Relaxed structures: HfSnSi2O8

Biaxial strain was applied to HfSnSi2O8 in the (001) plane. Positive strain is tensile. Indices refer to the conventional cell of the ordered crystal (Pm). The atoms and the rest of the lattice relaxed, so that the only stress is the imposed one.

HfSnSi2O8 (Pm), +1% biaxial strain in the (001) plane, relaxed in PBEsol (VASP):
{"group": "Pm", "cell": {"a": 4.492, "b": 2.995, "c": 9.016, "beta": 90.03}, "sites": [["Hf", "1a", 0.9968, 0, 0.3568], ["O", "1a", 0.2753, 0, 0.7507], ["O", "1a", 0.3268, 0, 0.1963], ["O", "1a", 0.6992, 0, 0.5351], ["O", "1a", 0.7002, 0, 0.018], ["O", "1b", 0.1972, 0.5, 0.4665], ["O", "1b", 0.2005, 0.5, 0.9803], ["O", "1b", 0.7713, 0.5, 0.2491], ["O", "1b", 0.8335, 0.5, 0.8025], ["Si", "1a", 0.0013, 0, 0.8914], ["Si", "1b", 0.5018, 0.5, 0.1082], ["Sn", "1b", 0.4961, 0.5, 0.6453]]}

HfSnSi2O8 (Pm), +2% biaxial strain in the (001) plane, relaxed in PBEsol (VASP):
{"group": "Pm", "cell": {"a": 4.536, "b": 3.025, "c": 8.92, "beta": 90.06}, "sites": [["Hf", "1a", 0.9964, 0, 0.3568], ["O", "1a", 0.2766, 0, 0.751], ["O", "1a", 0.3302, 0, 0.1977], ["O", "1a", 0.694, 0, 0.5339], ["O", "1a", 0.7008, 0, 0.0169], ["O", "1b", 0.1921, 0.5, 0.4674], ["O", "1b", 0.2009, 0.5, 0.9813], ["O", "1b", 0.7725, 0.5, 0.2491], ["O", "1b", 0.8369, 0.5, 0.8009], ["Si", "1a", 0.0019, 0, 0.8911], ["Si", "1b", 0.5023, 0.5, 0.1086], ["Sn", "1b", 0.4955, 0.5, 0.6453]]}

HfSnSi2O8 (Pm), +3% biaxial strain in the (001) plane, relaxed in PBEsol (VASP):
{"group": "Pm", "cell": {"a": 4.581, "b": 3.054, "c": 8.823, "beta": 90.08}, "sites": [["Hf", "1a", 0.9958, 0, 0.3568], ["O", "1a", 0.2778, 0, 0.7511], ["O", "1a", 0.3332, 0, 0.1992], ["O", "1a", 0.6894, 0, 0.5329], ["O", "1a", 0.7017, 0, 0.0159], ["O", "1b", 0.1872, 0.5, 0.4683], ["O", "1b", 0.2015, 0.5, 0.9823], ["O", "1b", 0.7732, 0.5, 0.2492], ["O", "1b", 0.8402, 0.5, 0.7993], ["Si", "1a", 0.0024, 0, 0.8906], ["Si", "1b", 0.5026, 0.5, 0.1092], ["Sn", "1b", 0.495, 0.5, 0.6453]]}

HfSnSi2O8 (Pm), +3% biaxial strain in the (001) plane, other dimensions held, relaxed in PBEsol (VASP):
{"group": "Pm", "cell": {"a": 4.581, "b": 3.054, "c": 9.114, "beta": 90.0}, "sites": [["Hf", "1a", 0.9963, 0, 0.3562], ["O", "1a", 0.2771, 0, 0.7504], ["O", "1a", 0.3294, 0, 0.1971], ["O", "1a", 0.6907, 0, 0.5342], ["O", "1a", 0.7037, 0, 0.0181], ["O", "1b", 0.1875, 0.5, 0.4658], ["O", "1b", 0.2042, 0.5, 0.9807], ["O", "1b", 0.7724, 0.5, 0.2494], ["O", "1b", 0.8374, 0.5, 0.8025], ["Si", "1a", 0.0026, 0, 0.8914], ["Si", "1b", 0.5033, 0.5, 0.109], ["Sn", "1b", 0.4955, 0.5, 0.6453]]}
